Relaxed structures: Pb2ZrHfO6

Biaxial strain was applied to Pb2ZrHfO6 in the (001) plane. Positive strain is tensile. The atoms and the rest of the lattice relaxed, so that the only stress is the imposed one.

Pb2ZrHfO6 (P4mm), -0.5% biaxial strain in the (001) plane, relaxed in PBE (VASP):
{"group": "P4mm", "cell": {"a": 4.134, "c": 8.584}, "sites": [["Hf", "1b", 0.5, 0.5, 0.7793], ["O", "1b", 0.5, 0.5, 0.0096], ["O", "1b", 0.5, 0.5, 0.5139], ["O", "2c", 0, 0.5, 0.2436], ["O", "2c", 0, 0.5, 0.7457], ["Pb", "1a", 0, 0, 0.0622], ["Pb", "1a", 0, 0, 0.5656], ["Zr", "1b", 0.5, 0.5, 0.2811]]}

Pb2ZrHfO6 (P4mm), +0.5% biaxial strain in the (001) plane, relaxed in PBE (VASP):
{"group": "P4mm", "cell": {"a": 4.176, "c": 8.49}, "sites": [["Hf", "1b", 0.5, 0.5, 0.7766], ["O", "1b", 0.5, 0.5, 0.01], ["O", "1b", 0.5, 0.5, 0.514], ["O", "2c", 0, 0.5, 0.2447], ["O", "2c", 0, 0.5, 0.7467], ["Pb", "1a", 0, 0, 0.0629], ["Pb", "1a", 0, 0, 0.566], ["Zr", "1b", 0.5, 0.5, 0.278]]}

Pb2ZrHfO6 (P4mm), +1% biaxial strain in the (001) plane, relaxed in PBE (VASP):
{"group": "P4mm", "cell": {"a": 4.197, "c": 8.452}, "sites": [["Hf", "1b", 0.5, 0.5, 0.7754], ["O", "1b", 0.5, 0.5, 0.0101], ["O", "1b", 0.5, 0.5, 0.5139], ["O", "2c", 0, 0.5, 0.2451], ["O", "2c", 0, 0.5, 0.747], ["Pb", "1a", 0, 0, 0.0635], ["Pb", "1a", 0, 0, 0.5664], ["Zr", "1b", 0.5, 0.5, 0.2767]]}

Pb2ZrHfO6 (P4mm), +1% biaxial strain in the (001) plane, other dimensions held, relaxed in PBE (VASP):
{"group": "P4mm", "cell": {"a": 4.197, "c": 8.534}, "sites": [["Hf", "1b", 0.5, 0.5, 0.7766], ["O", "1b", 0.5, 0.5, 0.0087], ["O", "1b", 0.5, 0.5, 0.5127], ["O", "2c", 0, 0.5, 0.2444], ["O", "2c", 0, 0.5, 0.7462], ["Pb", "1a", 0, 0, 0.0649], ["Pb", "1a", 0, 0, 0.568], ["Zr", "1b", 0.5, 0.5, 0.2781]]}
